Relaxed structures: NiGe

Biaxial strain was applied to NiGe in the (010) plane. Positive strain is tensile. The atoms and the rest of the lattice relaxed, so that the only stress is the imposed one.

NiGe (Pnma), -1% biaxial strain in the (010) plane, relaxed in PBE:
{"group": "Pnma", "cell": {"a": 5.339, "b": 3.529, "c": 5.783}, "sites": [["Ge", "4c", 0.1892, 0.25, 0.4093], ["Ni", "4c", 0.0067, 0.25, 0.8098]]}

NiGe (Pnma), -2% biaxial strain in the (010) plane, relaxed in PBE:
{"group": "Pnma", "cell": {"a": 5.285, "b": 3.575, "c": 5.725}, "sites": [["Ge", "4c", 0.1883, 0.25, 0.4059], ["Ni", "4c", 0.0078, 0.25, 0.8102]]}

NiGe (Pnma), -3% biaxial strain in the (010) plane, relaxed in PBE:
{"group": "Pnma", "cell": {"a": 5.232, "b": 3.62, "c": 5.666}, "sites": [["Ge", "4c", 0.1872, 0.25, 0.4023], ["Ni", "4c", 0.009, 0.25, 0.8106]]}

NiGe (Pnma), -3% biaxial strain in the (010) plane, other dimensions held, relaxed in PBE:
{"group": "Pnma", "cell": {"a": 5.232, "b": 3.485, "c": 5.666}, "sites": [["Ge", "4c", 0.1856, 0.25, 0.4077], ["Ni", "4c", 0.0092, 0.25, 0.8127]]}
